Relaxed structures from a DFT study of Zn on Sr's site in SrTiO3 (Pm-3m)

They can include metastable forms and reference structures, such as a clean host or a free molecule. Learned potentials proposed many of the starting structures, and made any amorphous part.

A periodic cell (O36Sr11Ti12Zn), relaxed in r2SCAN:
60
Lattice="3.9067 7.8133 3.9067 3.9067 3.9067 -7.8133 -3.9067 7.8133 -3.9067" pbc="T T T"
O 0.024 9.711 -9.615
O 2.056 11.698 -9.632
Sr 0.002 11.695 -7.861
O 2.093 9.642 -7.817
O 1.763 13.774 -7.843
O 3.932 5.693 -6.239
O 0.04 9.729 -6.01
O 1.925 11.716 -5.984
O 3.922 13.608 -6.036
Ti 1.94 9.79 -5.908
Ti 1.912 13.684 -5.882
Ti 5.802 13.728 -5.911
Ti 1.897 5.908 -5.825
Ti -1.971 9.736 -5.829
Ti 5.858 9.778 -5.804
O 3.942 9.858 -5.755
O 0.041 5.851 -5.713
O 2.065 7.799 -5.724
O 0.009 13.697 -5.726
O 1.99 15.599 -5.718
O 6.039 11.697 -5.494
O 1.823 2.102 -3.896
O 2.138 5.703 -3.946
O -2.02 5.93 -3.908
Sr -0.015 7.803 -3.907
Sr 3.896 7.842 -3.879
O 5.929 9.495 -3.895
O -1.659 9.694 -3.917
O 1.854 9.882 -3.901
Sr 0 11.716 -3.92
Sr 3.869 11.733 -3.904
Zn 7.195 12.347 -3.919
O 2.085 13.54 -3.904
O 5.678 13.845 -3.916
Sr 3.874 15.638 -3.918
O 5.929 11.696 -2.239
O 0.034 5.822 -2.076
O 1.941 7.808 -2.103
O 3.929 9.754 -2.054
O 0.022 13.558 -2.09
O 2.008 15.61 -2.108
Ti -1.996 5.921 -2.019
Ti -1.969 9.761 -2.02
Ti 1.95 9.767 -1.982
Ti 5.873 9.779 -1.989
Ti 1.938 5.855 -1.919
Ti 1.891 13.692 -1.945
O 1.985 3.91 -1.825
O 0.021 9.802 -1.788
O 2.015 11.7 -1.816
O 0.036 1.903 -1.663
Sr -0.01 3.946 -0.011
O 1.867 6.036 0.021
Sr -0.02 7.809 -0.033
Sr 3.93 7.801 0.025
O 2.124 9.571 0.04
Sr -0.006 11.729 -0.033
Sr 3.889 11.731 -0.008
O 1.886 3.884 1.817
O 1.987 11.684 1.802

A periodic cell (O36Sr11Ti12Zn, charge -2), relaxed in r2SCAN:
60
Lattice="3.9067 7.8133 3.9067 3.9067 3.9067 -7.8133 -3.9067 7.8133 -3.9067" pbc="T T T"
Zn 0.002 11.715 -11.715
O 1.911 5.902 -7.807
Sr 0.003 7.818 -7.821
O 1.962 9.759 -7.833
Sr -0.008 11.724 -7.835
O 1.958 13.721 -7.807
O 0.008 5.87 -5.859
Ti 1.961 5.85 -5.883
O 1.941 7.816 -5.86
Ti -1.972 9.746 -5.854
O 0.011 9.795 -5.892
Ti 1.951 9.767 -5.882
O 3.903 9.755 -5.872
O 1.97 11.724 -5.896
Ti 1.959 13.683 -5.861
O 3.912 13.696 -5.877
O 3.911 5.9 -5.815
O 1.938 15.627 -5.829
O 3.887 17.53 -5.8
O 1.944 1.964 -3.905
Sr -0.001 3.906 -3.906
O 1.947 5.885 -3.901
Sr -0.02 7.813 -3.919
Sr 3.9 7.815 -3.909
O 5.797 9.711 -3.905
O -1.882 9.806 -3.908
O 1.95 9.771 -3.917
Sr 0.002 11.721 -3.922
Sr 3.938 11.714 -3.91
O 1.984 13.637 -3.927
O 0.012 1.998 -1.987
O -1.958 3.924 -1.965
O 1.959 3.91 -1.967
Ti -1.99 5.882 -1.992
O -0.011 5.85 -1.965
Ti 1.937 5.855 -1.961
Ti -1.958 9.761 -1.96
Ti 1.955 9.771 -1.956
Ti 5.866 9.774 -1.951
O 1.996 11.718 -1.977
O 0.008 13.623 -2.031
Ti 1.963 13.671 -1.952
O 2.018 15.625 -2.024
O 3.904 5.864 -1.948
O -1.868 7.841 -1.88
O 1.929 7.817 -1.946
O 3.896 9.733 -1.941
O 0.015 9.816 -1.935
O 5.797 11.722 -1.896
Sr -0.003 3.889 -0.007
O 1.934 5.855 -0.01
Sr 0.002 7.799 -0.005
Sr 3.911 7.804 0.021
O 1.96 9.785 0.002
Sr -0.001 11.734 -0.006
O 2.006 13.621 -0.03
O 1.954 3.919 1.942
O 1.898 7.82 1.894
Ti 1.976 5.857 1.969
Ti 1.962 9.746 1.954

A periodic cell (O36Sr11Ti12Zn, charge -1, atomic moments summing to 0.7 μB), relaxed in r2SCAN:
60
Lattice="3.9067 7.8133 3.9067 3.9067 3.9067 -7.8133 -3.9067 7.8133 -3.9067" pbc="T T T"
O -0.001 9.747 -9.73
O 1.968 9.753 -7.82
Sr -0.006 11.718 -7.835
O 1.948 13.701 -7.816
O 0.002 5.87 -5.854
Ti 1.959 5.851 -5.881
O 1.952 7.815 -5.854
Ti -1.967 9.752 -5.857
O 0.008 9.777 -5.883
Ti 1.954 9.765 -5.871
O 3.905 9.765 -5.858
O 1.962 11.724 -5.884
Ti 1.956 13.681 -5.864
O 3.911 13.685 -5.878
O 3.907 5.882 -5.842
O 1.956 15.63 -5.845
O 1.946 1.965 -3.911
O 1.959 5.869 -3.906
Sr -0.017 7.809 -3.917
Sr 3.905 7.813 -3.911
O 5.835 9.733 -3.91
O -1.903 9.789 -3.913
O 1.945 9.776 -3.911
Sr 0.002 11.718 -3.914
Sr 3.925 11.721 -3.908
Zn 7.797 11.734 -3.911
O 1.973 13.655 -3.917
O 5.819 13.711 -3.907
Sr 3.907 15.627 -3.913
O 0.006 1.988 -1.978
O 1.966 3.91 -1.961
O 0.001 5.848 -1.966
Ti -1.967 5.864 -1.971
Ti 1.947 5.855 -1.959
O 1.938 7.819 -1.953
Ti -1.965 9.75 -1.97
Ti 1.952 9.771 -1.957
O 3.904 9.75 -1.96
Ti 5.871 9.78 -1.961
O 1.976 11.724 -1.957
O 0.004 13.64 -2.005
O 1.992 15.629 -2.008
O 3.909 5.868 -1.948
O -1.894 7.82 -1.901
O 0.005 9.794 -1.943
O 5.816 11.722 -1.925
Ti 1.949 13.683 -1.945
Sr 0.002 3.892 -0.004
O 1.941 5.861 -0.008
Sr 0.002 7.808 -0.004
Sr 3.911 7.813 0.012
O 1.965 9.778 -0.001
Sr -0.002 11.731 -0.007
Sr 3.906 11.719 -0.005
O 1.979 13.653 -0.009
O 1.947 3.911 1.939
O 1.915 7.817 1.911
O 1.953 11.726 1.945
Ti 1.969 5.858 1.962
Ti 1.962 9.748 1.955

A periodic cell (O36Sr11Ti12Zn), relaxed in r2SCAN:
60
Lattice="3.9067 7.8133 3.9067 3.9067 3.9067 -7.8133 -3.9067 7.8133 -3.9067" pbc="T T T"
O -0.038 9.835 -9.72
Sr 0.013 11.7 -7.865
O 1.797 13.511 -7.862
O 1.983 9.881 -7.849
Sr 3.919 11.706 -7.799
Sr 3.928 15.62 -7.763
O 3.876 5.505 -6.203
O 2.112 7.76 -5.99
O 3.839 13.52 -5.956
O 2.035 15.588 -6.007
Ti 1.974 5.8 -5.894
O -0.033 9.525 -5.936
Ti 1.994 9.743 -5.857
Ti -1.903 9.784 -5.891
O 3.867 9.885 -5.853
O -0.051 6.019 -5.8
O 5.613 7.769 -5.755
O 1.771 11.694 -5.763
Ti 5.901 13.64 -5.804
Ti 1.964 13.67 -5.829
O 5.706 15.591 -5.754
O 2.075 5.925 -3.972
Sr 0.085 7.79 -3.917
Sr 3.905 7.821 -3.857
O 1.888 9.641 -3.924
O 5.806 9.805 -3.917
O -1.866 9.926 -3.927
Sr 0.023 11.698 -3.905
Sr 3.92 11.686 -3.911
O 5.64 13.563 -3.937
O 1.968 13.827 -3.884
Sr 3.938 15.6 -3.931
O 1.88 17.364 -3.888
Zn -3.195 8.235 -3.773
O -1.86 7.769 -2.213
O 2.077 3.861 -2.122
O 2.071 11.697 -2.098
O -0.009 5.695 -2.029
Ti -1.931 5.832 -1.973
O 3.864 9.588 -1.974
Ti 5.908 9.775 -1.984
O -0.053 13.421 -2.019
O -0.041 2.083 -1.884
Ti 1.982 5.855 -1.927
O 3.874 5.97 -1.888
O 1.781 7.781 -1.885
Ti -1.894 9.832 -1.911
Ti 2.001 9.753 -1.919
O -0.038 9.893 -1.875
Ti 1.951 13.64 -1.89
O 5.618 11.666 -1.821
O 1.607 15.592 -1.575
Sr 0.025 3.902 0.012
O 1.888 5.708 -0.028
O 1.975 9.85 -0.011
Sr 3.903 11.679 0.024
O 1.925 13.405 0
Sr 3.921 7.794 0.054
O 2.006 7.775 1.792
Ti 2.01 5.889 2.001

A periodic cell (O36Sr11Ti12Zn), relaxed in r2SCAN:
60
Lattice="3.9067 7.8133 3.9067 3.9067 3.9067 -7.8133 -3.9067 7.8133 -3.9067" pbc="T T T"
Ti 1.902 9.81 -9.812
Ti 1.86 13.665 -9.792
O 1.896 11.79 -9.586
O 1.986 6.15 -7.8
Sr 3.855 7.844 -7.837
Sr -0.019 7.859 -7.812
O 1.804 9.722 -7.794
Sr -0.038 11.769 -7.846
Sr 3.864 11.755 -7.803
O 2.01 13.835 -7.759
Sr 3.857 15.61 -7.793
O 3.895 17.584 -6.08
O -1.799 7.896 -5.994
O 3.896 9.697 -5.973
Ti 1.925 5.897 -5.915
Ti 1.866 9.792 -5.876
Ti 5.766 9.751 -5.873
O 2.051 11.767 -5.905
O -0.009 13.62 -5.944
Ti 1.897 13.687 -5.855
Ti -2.036 9.771 -5.801
Ti 5.811 13.678 -5.81
O 3.908 6.094 -5.73
O 1.832 7.858 -5.701
O -0.005 9.929 -5.75
O 3.865 13.828 -5.716
O 1.832 15.694 -5.668
O 5.737 11.789 -5.638
O 2.056 2.181 -3.909
Sr -0.069 3.963 -3.854
O 1.852 5.746 -3.902
O -1.711 6.012 -3.867
Sr 3.831 7.843 -3.887
Sr -0.036 7.877 -3.898
O 5.646 9.657 -3.868
O -2.016 9.754 -3.882
O 2.036 9.91 -3.865
Sr -0.045 11.733 -3.919
Sr 3.829 11.758 -3.883
Zn 7.238 11.085 -3.802
O 1.742 13.631 -3.82
O 6.1 11.779 -2.284
O -1.894 3.989 -2.047
Ti 1.914 5.879 -1.965
O 2.056 7.863 -2.022
O -0.008 9.713 -1.999
O -1.788 11.79 -2.014
O 3.909 13.577 -2.048
Ti 1.868 9.803 -1.932
Ti 5.74 9.756 -1.873
Ti 1.913 13.737 -1.901
O 1.865 3.967 -1.799
O 0.017 5.993 -1.781
O 3.888 9.993 -1.791
O 1.78 11.8 -1.8
O -0.007 14.01 -1.532
O 2.115 6.016 0.072
Sr 3.847 7.842 0.087
O 1.823 9.698 0.05
O 3.897 9.784 1.845

A periodic cell (O78Sr25Ti26Zn), relaxed in r2SCAN:
130
Lattice="11.72 3.9067 0 0 11.72 -3.9067 3.9067 0 11.72" pbc="T T T"
O 1.966 7.793 -2.019
O 3.94 9.708 -2.002
Ti 1.925 9.798 -1.973
O 5.856 11.716 -2.033
O 7.831 13.662 -2.042
Ti 9.787 13.71 -2.012
O 5.928 7.796 -1.871
Ti 5.844 9.768 -1.944
O 7.836 9.769 -1.877
Ti 9.759 9.829 -1.946
O 2.072 11.697 -1.812
O 9.795 11.701 -1.758
O 11.747 13.629 -1.831
O 2.251 1.903 0.004
O 5.753 2.033 0.003
Sr 3.907 3.908 0.003
Sr 7.774 3.913 -0.007
Zn 11.085 4.546 -0.004
O 6.01 5.789 0.001
O 1.875 5.941 0.016
O 9.572 6.059 0.009
Sr 3.896 7.828 0.001
Sr 7.777 7.865 0.007
Sr 11.718 7.851 0.002
O 9.855 9.599 0.011
O 2.05 9.65 0.023
O 5.817 9.837 0.008
Sr 3.931 11.704 0.008
Sr 7.809 11.741 -0.007
Sr 11.742 11.735 0.004
O 9.685 13.845 -0.008
O 11.746 5.687 1.591
O 9.818 3.888 1.655
O 3.918 5.813 1.84
O 1.928 11.716 1.835
O 9.737 11.72 1.802
Ti 1.95 1.925 1.896
O 1.886 3.884 1.869
O 5.848 7.799 1.88
O 7.839 9.709 1.895
O 11.732 13.63 1.879
Ti 9.768 13.698 1.933
Ti 5.855 1.96 1.963
O 5.903 3.909 2.026
Ti 1.942 5.855 1.969
Ti 5.831 5.864 1.964
Ti 9.715 5.93 1.998
Ti 1.962 9.777 1.955
O 3.924 9.792 2.044
Ti 5.862 9.775 1.985
Ti 9.766 9.808 1.952
O 11.734 9.822 2.041
O 5.906 11.713 2.038
O 3.922 1.987 2.12
O 7.843 5.865 2.129
O 2.006 7.812 2.102
O 9.872 7.797 2.118
O 5.993 1.876 3.917
O 1.762 2.044 3.899
Sr 3.909 3.897 3.913
Sr 7.785 3.897 3.927
Sr 11.749 3.881 3.859
O 2.067 5.719 3.914
O 9.977 5.699 3.876
O 5.745 5.916 3.906
Sr 3.913 7.816 3.922
Sr 7.784 7.857 3.946
Sr 11.739 7.859 3.942
O 5.948 9.686 3.909
O 9.719 9.895 3.901
Sr 7.815 11.727 3.914
Sr 11.737 11.741 3.922
O 9.895 13.561 3.9
Sr 3.933 11.696 3.957
O 13.618 13.857 3.951
O 3.902 1.919 5.709
O 7.842 5.817 5.705
O 9.766 7.8 5.725
O 13.652 11.709 5.704
O 5.844 3.896 5.801
Ti 13.67 5.858 5.824
O 3.941 9.657 5.769
O 11.743 9.725 5.79
O 5.915 11.704 5.758
Ti 9.753 13.679 5.848
Ti 5.851 1.96 5.882
Ti 5.872 5.884 5.864
Ti 9.778 5.862 5.878
O 5.935 7.794 5.93
Ti 5.823 9.812 5.909
O 7.847 9.775 5.922
Ti 9.753 9.778 5.859
Ti 13.679 9.793 5.871
Ti 13.693 13.691 5.908
O 7.817 1.976 5.99
O 9.806 3.905 5.98
O 3.927 5.887 5.974
O 11.735 5.884 6.036
O 13.718 7.795 6.006
O 9.824 11.724 5.961
O 11.752 13.74 5.959
O 5.686 2.016 7.836
Sr 3.922 3.939 7.799
Sr 7.803 3.898 7.824
Sr 11.705 3.889 7.786
O 5.996 5.78 7.818
O 9.637 5.962 7.806
Sr 3.947 7.831 7.82
Sr 7.8 7.838 7.822
Sr 11.706 7.852 7.798
O 9.848 9.668 7.811
O 5.871 9.782 7.827
O 13.611 9.911 7.824
Sr 7.821 11.696 7.816
Sr 11.701 11.733 7.812
O 13.73 13.371 7.833
O 13.86 5.673 7.856
O 7.837 1.932 9.61
O 11.748 5.777 9.607
O 13.692 7.793 9.602
O 9.751 3.909 9.674
O 3.924 5.837 9.684
Ti 13.623 5.93 9.717
Ti 5.844 1.938 9.819
O 5.877 3.893 9.848
Ti 5.852 5.876 9.775
Ti 9.743 5.864 9.771
O 7.836 5.867 9.898
O 3.934 1.899 10.086
O 13.844 3.885 10.141

A periodic cell (O78Sr25Ti26Zn, charge +2), relaxed in r2SCAN:
130
Lattice="11.72 3.9067 0 0 11.72 -3.9067 3.9067 0 11.72" pbc="T T T"
O 1.906 11.735 -2.139
O 9.782 11.716 -2.11
O 7.833 13.603 -2.101
Ti 1.913 9.625 -1.958
Ti 9.748 9.737 -1.955
O 3.853 9.86 -2.015
Ti 5.83 9.781 -1.945
O 7.798 9.792 -1.904
O 5.826 11.728 -1.886
Ti 9.777 13.625 -1.893
O 1.962 7.791 -1.826
O 11.725 13.632 -1.793
Sr 3.958 3.927 -0.055
Sr 11.71 7.825 -0.075
O 2.118 2.151 -0.017
Sr 7.763 3.881 -0.022
O 1.915 5.728 0.009
O 5.873 5.924 0.009
Sr 3.91 7.804 -0.006
Sr 7.74 7.841 -0.042
O 5.784 9.679 -0.007
O 2.044 9.874 0.009
O 9.813 9.861 -0.002
Sr 3.951 11.695 0.039
Sr 7.798 11.681 0.025
Sr 11.7 11.675 0.009
O 9.663 13.538 -0.003
O 10 5.611 0.084
Zn 10.988 3.877 0.244
O 0.6 0.687 1.553
O 10.019 7.73 1.834
Ti 2.089 2.072 1.944
O 5.983 3.901 1.876
O 3.873 5.653 1.938
O 2.075 7.785 1.85
O 7.825 9.573 1.886
Ti 1.946 9.784 1.935
O 5.953 11.687 1.862
O 11.717 13.543 1.86
Ti 5.937 1.952 1.974
Ti 5.743 5.845 1.971
Ti 1.89 5.905 1.954
Ti 9.582 5.877 1.999
O 7.809 6.009 1.967
O 5.706 7.78 2.023
O 3.901 9.849 2.044
Ti 5.835 9.753 1.999
Ti 9.741 9.752 1.958
O 11.714 9.897 2.003
Ti 9.755 13.646 1.998
O 3.903 2.035 2.079
O 1.662 3.85 2.056
O 9.688 3.905 2.1
O 9.645 11.68 2.055
O 1.781 1.821 3.858
O 5.963 2.011 3.893
O 5.832 5.763 3.898
O 1.987 5.946 3.914
O 9.96 5.918 3.857
Sr 3.881 7.82 3.922
O 9.712 9.641 3.899
O 5.951 9.832 3.899
Sr 3.9 11.716 3.93
Sr 7.78 11.707 3.935
Sr 11.682 11.717 3.931
O 13.567 13.546 3.919
O 9.885 13.733 3.909
Sr 11.694 3.832 3.961
Sr 3.944 3.927 3.983
Sr 7.79 3.87 3.971
Sr 7.745 7.852 3.965
Sr 11.684 7.874 3.992
O 13.728 7.791 5.745
O 3.917 9.69 5.707
O 3.892 1.864 5.759
O 9.832 3.879 5.773
O 7.843 5.794 5.78
Ti 13.652 5.859 5.824
O 5.905 7.796 5.76
O 11.725 9.725 5.831
O 9.797 11.706 5.78
Ti 13.657 13.673 5.837
Ti 5.862 1.94 5.907
O 7.819 2.01 5.945
O 5.806 3.889 5.935
Ti 9.777 5.845 5.88
O 3.913 5.889 5.903
Ti 5.853 5.88 5.874
O 11.727 5.901 5.949
O 9.73 7.79 5.929
Ti 5.782 9.783 5.922
O 7.812 9.782 5.921
Ti 9.717 9.755 5.872
Ti 13.656 9.765 5.872
O 5.869 11.714 5.935
Ti 9.733 13.656 5.881
O 13.589 3.888 5.975
O 13.648 11.721 6.033
O 11.742 13.685 6.01
O 5.795 1.842 7.795
Sr 3.911 3.893 7.799
Sr 7.811 3.886 7.821
Sr 11.709 3.907 7.832
O 9.748 5.772 7.815
O 5.925 5.957 7.808
O 13.722 5.966 7.826
Sr 3.876 7.803 7.806
Sr 7.816 7.798 7.802
Sr 11.7 7.808 7.823
O 5.795 9.587 7.817
O 13.632 9.607 7.823
O 9.798 9.83 7.814
Sr 7.804 11.699 7.779
Sr 11.681 11.673 7.808
O 9.645 13.599 7.815
O 13.916 13.929 7.819
O 5.908 3.905 9.633
O 13.696 3.912 9.629
O 7.829 1.926 9.65
O 3.913 5.826 9.719
Ti 13.701 5.841 9.729
O 9.75 7.82 9.688
Ti 5.819 1.896 9.823
O 3.934 2.041 9.752
O 9.769 3.903 9.833
Ti 5.859 5.777 9.759
O 11.75 5.848 9.821
O 7.825 5.87 9.807
Ti 9.759 5.856 9.778
O 13.633 7.794 9.931

A periodic cell (O78Sr25Ti26Zn), relaxed in r2SCAN:
130
Lattice="11.72 3.9067 0 0 11.72 -3.9067 3.9067 0 11.72" pbc="T T T"
O 11.761 13.66 -2.214
O 2.044 7.838 -1.993
O 7.836 9.713 -2.038
Ti 1.957 9.779 -2.004
O 5.981 11.736 -2.006
O 5.812 7.827 -1.865
Ti 9.767 9.71 -1.949
Ti 5.853 9.766 -1.934
O 11.736 9.861 -1.866
Ti 9.713 13.608 -1.895
O 3.945 9.859 -1.783
O 1.96 11.746 -1.838
O 9.727 11.75 -1.778
O 7.855 13.826 -1.796
O 1.959 1.965 0.013
O 6.01 2.029 0.009
Sr 3.91 3.92 0.013
Sr 7.797 3.899 0.023
O 5.828 5.806 0.012
O 2.043 5.949 0.016
O 9.809 6.138 -0.004
Sr 3.914 7.809 -0.014
Sr 7.805 7.811 0.009
Sr 11.752 7.804 -0.001
O 9.685 9.645 0.015
O 1.806 9.703 0.008
O 6.001 9.841 0.028
Sr 3.917 11.736 0.017
Sr 7.803 11.695 0.038
Sr 11.744 11.693 0.012
O 9.954 13.867 -0.02
O 10.023 3.934 1.591
O 3.921 9.687 1.818
O 9.863 11.739 1.821
O 7.844 13.603 1.835
Ti 1.921 1.924 1.932
O 3.948 1.896 1.879
O 2.082 3.933 1.904
O 7.857 5.741 1.908
Ti 9.807 5.855 1.903
O 5.98 7.82 1.925
O 11.737 9.698 1.878
Ti 1.964 9.762 1.919
O 2.057 11.727 1.879
Ti 5.831 1.957 1.98
O 5.793 3.917 2.03
Ti 1.971 5.837 1.961
Ti 5.879 5.854 1.955
O 3.932 5.963 2.023
Ti 5.858 9.772 1.976
Ti 9.775 9.75 1.964
O 5.801 11.728 2.038
Ti 9.787 13.679 1.98
O 11.76 6.028 2.062
O 1.894 7.834 2.066
O 9.699 7.825 2.11
O 7.82 9.859 2.099
O 11.747 13.762 2.116
O 5.784 1.896 3.922
O 2.062 2.054 3.929
Sr 3.913 3.901 3.913
Sr 11.764 3.935 3.868
O 9.733 5.682 3.886
O 5.939 5.931 3.917
Sr 3.921 7.785 3.87
Sr 7.82 7.806 3.91
Sr 11.745 7.821 3.917
O 13.618 9.694 3.925
O 9.893 9.899 3.911
Sr 7.828 11.724 3.914
Sr 11.725 11.704 3.887
O 9.676 13.578 3.907
Sr 7.795 3.923 3.959
O 5.671 9.727 3.953
Sr 3.936 11.745 3.951
O 13.886 13.809 3.955
O 9.877 7.816 5.748
O 7.831 9.677 5.723
O 13.846 11.746 5.747
O 11.757 13.6 5.714
O 5.97 3.921 5.814
O 3.923 5.762 5.807
O 11.739 5.786 5.801
Ti 9.786 5.851 5.838
O 6.051 11.75 5.78
Ti 13.628 13.623 5.829
Ti 5.879 1.961 5.894
Ti 13.696 5.845 5.871
Ti 5.86 5.877 5.866
O 7.826 5.978 5.909
O 5.73 7.849 5.923
Ti 13.679 9.747 5.876
Ti 5.864 9.8 5.908
Ti 9.761 9.768 5.856
O 11.744 9.877 5.95
Ti 9.736 13.677 5.879
O 3.93 2.049 5.967
O 9.693 3.915 5.988
O 13.605 7.827 5.993
O 9.699 11.73 5.961
O 3.939 10.037 6.262
O 5.988 2.033 7.823
Sr 3.939 3.903 7.824
Sr 7.816 3.916 7.841
Sr 11.73 3.923 7.812
O 13.618 5.736 7.839
O 5.82 5.831 7.82
O 9.846 5.959 7.814
Sr 3.914 7.774 7.817
Sr 7.832 7.798 7.82
Sr 11.729 7.796 7.828
O 9.677 9.693 7.819
O 6.154 9.799 7.832
O 13.761 9.927 7.822
Sr 7.813 11.739 7.836
Sr 11.693 11.686 7.826
O 13.5 13.504 7.829
Zn 15.068 14.964 7.881
O 13.771 7.844 9.619
O 3.939 1.939 9.671
O 9.887 3.915 9.691
O 7.841 5.803 9.715
Ti 5.833 1.917 9.816
O 5.815 3.935 9.83
Ti 13.703 5.82 9.812
Ti 5.873 5.853 9.778
Ti 9.795 5.862 9.76
O 11.743 5.957 9.829
O 7.857 2.076 9.871
O 13.622 3.932 9.992

A periodic cell (O78Sr25Ti26Zn), relaxed in r2SCAN:
130
Lattice="11.72 3.9067 0 0 11.72 -3.9067 3.9067 0 11.72" pbc="T T T"
O 2.003 11.698 -2.222
O 3.862 9.649 -1.987
Ti 1.925 9.774 -1.985
Ti 9.74 9.766 -1.964
O 9.831 11.703 -2.014
O 7.752 13.528 -2.016
Ti 9.784 13.707 -2.005
Ti 5.829 9.769 -1.947
O 7.762 9.88 -1.935
O 5.687 11.72 -1.879
O 11.669 13.746 -1.912
O 1.795 7.792 -1.801
O 2.038 2.154 -0.02
Sr 3.914 3.939 -0.016
Sr 7.805 3.901 -0.032
O 1.87 5.692 -0.01
O 9.515 5.848 -0.032
O 5.89 5.945 -0.006
Sr 3.893 7.828 -0.013
Sr 7.782 7.822 -0.007
Sr 11.695 7.824 0.001
O 5.791 9.669 -0.002
O 9.756 9.798 -0.008
O 1.957 9.914 -0.034
Sr 3.882 11.713 0.004
Sr 7.802 11.719 -0.029
Sr 11.664 11.724 -0.007
O 9.663 13.612 -0.017
Zn 0.671 0.476 0.12
O 11.672 5.559 1.597
O 5.936 3.904 1.846
O 2.025 7.807 1.805
O 5.938 11.717 1.811
Ti 5.882 1.955 1.94
O 3.86 5.73 1.893
Ti 9.751 5.819 1.904
Ti 1.927 5.894 1.939
O 9.902 7.785 1.897
O 7.78 9.634 1.931
Ti 9.75 9.747 1.945
Ti 1.917 9.794 1.95
O 11.679 13.559 1.878
Ti 9.733 13.668 1.918
Ti 1.986 2.033 1.997
O 9.524 3.885 2.015
Ti 5.848 5.86 1.955
O 7.776 5.981 2.039
Ti 5.827 9.78 1.973
O 3.868 9.872 1.98
O 11.683 9.896 1.976
O 9.616 11.714 1.986
O 3.849 2.068 2.051
O 1.734 3.889 2.082
O 5.71 7.819 2.071
O 1.764 1.805 3.857
O 5.886 2.064 3.904
Sr 3.897 3.934 3.931
Sr 7.78 3.902 3.9
Sr 11.676 3.889 3.867
O 5.75 5.73 3.9
O 9.894 5.898 3.855
O 1.956 5.954 3.884
Sr 3.863 7.812 3.898
Sr 7.796 7.815 3.894
O 9.693 9.71 3.896
O 5.843 9.969 3.928
Sr 3.853 11.709 3.949
Sr 7.815 11.716 3.856
Sr 11.693 11.736 3.9
O 13.579 13.576 3.878
O 9.779 13.734 3.888
Sr 11.677 7.846 3.95
O 3.86 1.844 5.747
O 7.783 5.75 5.744
O 5.935 7.813 5.695
O 13.738 7.801 5.73
Ti 5.824 1.947 5.843
O 9.834 3.906 5.78
Ti 9.746 5.857 5.838
O 3.844 9.572 5.775
O 11.673 9.638 5.82
O 9.849 11.715 5.788
Ti 9.768 13.677 5.834
O 7.767 2.056 5.925
O 13.523 3.905 5.937
Ti 5.832 5.874 5.854
Ti 13.639 5.873 5.895
O 3.87 5.964 5.896
O 11.68 5.978 5.942
O 9.593 7.815 5.88
Ti 5.805 9.764 5.906
Ti 9.73 9.777 5.855
Ti 13.638 9.797 5.851
O 7.743 9.934 5.879
O 13.494 11.702 5.903
Ti 13.689 13.707 5.883
O 11.658 13.778 5.885
O 5.72 3.895 5.999
O 5.512 11.708 6.253
O 5.722 1.744 7.828
Sr 3.862 3.92 7.812
Sr 7.805 3.924 7.774
Sr 11.69 3.9 7.802
O 9.635 5.795 7.784
O 13.723 5.939 7.789
O 5.886 6.001 7.796
Sr 3.859 7.821 7.817
Sr 7.809 7.811 7.805
Sr 11.696 7.814 7.828
O 5.819 9.492 7.812
O 13.595 9.688 7.793
O 9.747 9.827 7.8
Sr 7.843 11.732 7.789
Sr 11.703 11.716 7.8
O 9.644 13.604 7.804
O 13.605 13.666 7.793
O 5.938 3.888 9.584
O 13.686 3.896 9.646
O 11.651 5.738 9.639
O 7.747 1.766 9.666
Ti 5.869 2.01 9.734
Ti 9.763 5.864 9.748
O 9.828 7.81 9.678
O 15.588 9.636 9.707
O 9.584 3.898 9.813
Ti 5.845 5.897 9.765
Ti 13.677 5.85 9.811
O 7.766 5.965 9.819
O 13.495 7.81 9.796
O 3.842 2.097 9.856

A periodic cell (O36Sr11Ti12Zn), relaxed in r2SCAN:
60
Lattice="3.9067 7.8133 3.9067 3.9067 3.9067 -7.8133 -3.9067 7.8133 -3.9067" pbc="T T T"
O 0.001 9.726 -9.702
O 2.003 11.72 -9.688
Sr -0.002 11.727 -7.886
O 1.871 5.953 -7.775
O 1.964 9.731 -7.792
O 1.948 13.712 -7.796
Ti 1.993 5.836 -5.929
O -0.007 9.733 -5.877
Ti -1.929 9.801 -5.895
Ti 1.946 9.751 -5.909
O 3.921 9.805 -5.861
O 1.931 11.719 -5.866
O 3.918 13.637 -5.869
O 0.001 13.675 -5.851
Ti 1.926 13.668 -5.917
Ti 5.817 13.712 -5.891
O 1.911 3.91 -5.819
O -0.011 5.893 -5.831
O 3.915 5.9 -5.833
O -2.024 7.811 -5.755
O 1.976 7.827 -5.786
O 1.96 15.617 -5.802
O 5.94 11.721 -5.705
O 1.913 1.952 -3.861
O -1.893 5.82 -3.864
O 1.95 5.836 -3.883
Sr -0.021 7.805 -3.946
Sr 3.892 7.803 -3.946
O 5.806 9.683 -3.874
O -1.851 9.812 -3.871
O 1.941 9.813 -3.891
Sr 0.011 11.728 -3.937
Sr 3.938 11.709 -3.95
O 1.954 13.662 -3.87
Sr 3.891 15.634 -3.942
O -1.928 3.889 -1.952
Ti -1.996 5.895 -2.017
Ti 1.913 5.861 -2.005
O 1.958 7.814 -1.971
Ti -1.969 9.731 -2.026
Ti 1.937 9.762 -1.996
Ti 5.875 9.794 -2.027
O -1.924 11.739 -1.958
Ti 2.003 13.637 -1.983
O 1.947 3.899 -1.91
O 0.013 5.853 -1.909
O 0.015 9.773 -1.891
O 3.901 9.761 -1.946
O 1.946 11.727 -1.901
O 0.008 1.895 -1.812
O 0.007 13.729 -1.846
Sr 3.908 7.82 -0.17
Sr -0.026 3.879 -0.042
O 1.993 5.912 0.03
Sr -0.014 7.81 -0.036
O 2.003 9.717 0.038
Sr -0.025 11.747 -0.042
Sr 3.906 11.714 -0.034
Ti 1.923 5.817 1.913
Zn 3.91 7.804 2.893
